Relaxed structures: Sr2ZrTiO6

In Sr2ZrTiO6, one O atom in 18 (6-fold site) was replaced by N or Cl. All runs used one cell of 30 atoms, in which the atoms and the lattice relaxed.

N substituting for O (6-fold site) in Sr2ZrTiO6 (I4/m), 1 in 18, spin-polarized, relaxed in r2SCAN (VASP):
30
Lattice="-5.6517 0 0 0 -5.6517 0 -2.8259 2.8259 12.2519" pbc="T T T"
O -1.609 -4.521 0.004
O -4.521 -4.043 0.004
Zr -2.826 -2.826 0
O -1.13 -1.609 0.004
O -4.043 -1.13 0.004
Sr -5.652 -2.826 2.025
O -5.652 0 1.959
Sr -2.826 0 2.025
O -2.826 -2.826 2.104
Zr -5.652 0 4.043
O -3.956 -4.434 4.071
O -1.218 -3.956 4.071
Ti -2.826 -2.826 4.075
O -4.434 -1.695 4.071
O -1.695 -1.218 4.071
Sr -5.652 -2.826 6.12
O -2.826 -2.826 6.069
Sr -2.826 0 6.12
N -5.652 0 6.203
Zr -2.826 -2.826 8.168
O -6.781 -1.616 8.185
O -4.035 -1.13 8.185
Ti -5.652 0 8.191
O -7.268 1.13 8.185
O -4.522 1.616 8.185
Sr -5.652 -2.826 10.219
O -5.652 0 10.189
Sr -2.826 0 10.219
O -2.826 -2.826 10.265
Ti -2.826 -2.826 12.242

N substituting for O (6-fold site) in Sr2ZrTiO6 (I4/m), 1 in 18, spin-polarized, relaxed in PBEsol (Quantum ESPRESSO):
30
Lattice="-5.6124 0 0 0 -5.6124 0 -2.8062 2.8062 12.1957" pbc="T T T"
O -1.623 -4.516 0.005
O -4.516 -3.989 0.005
O -1.096 -1.623 0.005
O -3.989 -1.096 0.005
Sr -5.612 -2.806 2.017
O -5.612 0 1.951
Sr -2.806 0 2.017
O -2.806 -2.806 2.096
Zr -5.612 0 4.032
O -3.905 -4.427 4.054
O -1.186 -3.905 4.054
Ti -2.806 -2.806 4.057
O -4.427 -1.708 4.054
O -1.708 -1.186 4.054
O -2.806 -2.806 6.041
Sr -5.612 -2.806 6.093
Sr -2.806 0 6.093
N -5.612 0 6.173
Zr -2.806 -2.806 8.13
O -6.711 -1.628 8.145
O -3.985 -1.099 8.145
Ti -5.612 0 8.14
O -7.24 1.099 8.145
O -4.514 1.628 8.145
O -5.612 0 10.144
Sr -5.612 -2.806 10.171
O -2.806 -2.806 10.216
Sr -2.806 0 10.171
Ti -2.806 -2.806 12.191
Zr -5.612 0 12.192

Cl substituting for O (6-fold site) in Sr2ZrTiO6 (I4/m), 1 in 18, relaxed in r2SCAN (VASP):
30
Lattice="-5.6583 0 0 0 -5.6583 0 -2.8291 2.8291 12.6237" pbc="T T T"
Zr -2.829 -2.829 0.089
O -5.658 0 1.93
Sr -5.658 -2.829 2.012
Sr -2.829 0 2.012
O -2.829 -2.829 2.162
Zr -5.658 0 3.879
O -3.973 -4.457 4.152
O -1.202 -3.973 4.152
Ti -2.829 -2.829 4.175
O -4.457 -1.685 4.152
O -1.685 -1.202 4.152
Sr -5.658 -2.829 6.23
Sr -2.829 0 6.23
O -2.829 -2.829 6.276
Cl -5.658 0 6.378
Zr -2.829 -2.829 8.429
O -6.788 -1.603 8.527
O -4.055 -1.13 8.527
O -7.262 1.13 8.527
O -4.528 1.603 8.527
Ti -5.658 0 8.773
Sr -5.658 -2.829 10.57
O -2.829 -2.829 10.575
O -5.658 0 10.6
Sr -2.829 0 10.57
Ti -2.829 -2.829 12.511
O -4.438 -1.686 12.622
O -7.344 -1.221 12.622
O -3.973 1.221 12.622
O -6.879 1.686 12.622

Cl substituting for O (6-fold site) in Sr2ZrTiO6 (I4/m), 1 in 18, relaxed in PBEsol (Quantum ESPRESSO):
30
Lattice="-5.6191 0 0 0 -5.6191 0 -2.8096 2.8096 12.5493" pbc="T T T"
Zr -2.81 -2.81 0.094
O -5.619 0 1.916
Sr -5.619 -2.81 2.003
Sr -2.81 0 2.003
O -2.81 -2.81 2.157
Zr -5.619 0 3.861
O -3.928 -4.442 4.134
O -1.177 -3.928 4.134
O -4.442 -1.691 4.134
O -1.691 -1.177 4.134
Ti -2.81 -2.81 4.161
Sr -5.619 -2.81 6.192
O -2.81 -2.81 6.234
Sr -2.81 0 6.192
Cl -5.619 0 6.342
Zr -2.81 -2.81 8.372
O -6.723 -1.609 8.47
O -4.01 -1.104 8.47
O -7.228 1.104 8.47
O -4.515 1.609 8.47
Ti -5.619 0 8.72
Sr -5.619 -2.81 10.506
O -2.81 -2.81 10.507
O -5.619 0 10.539
Sr -2.81 0 10.506
Ti -2.81 -2.81 12.433
O -4.428 -1.697 12.547
O -7.316 -1.191 12.547
O -3.923 1.191 12.547
O -6.81 1.697 12.547
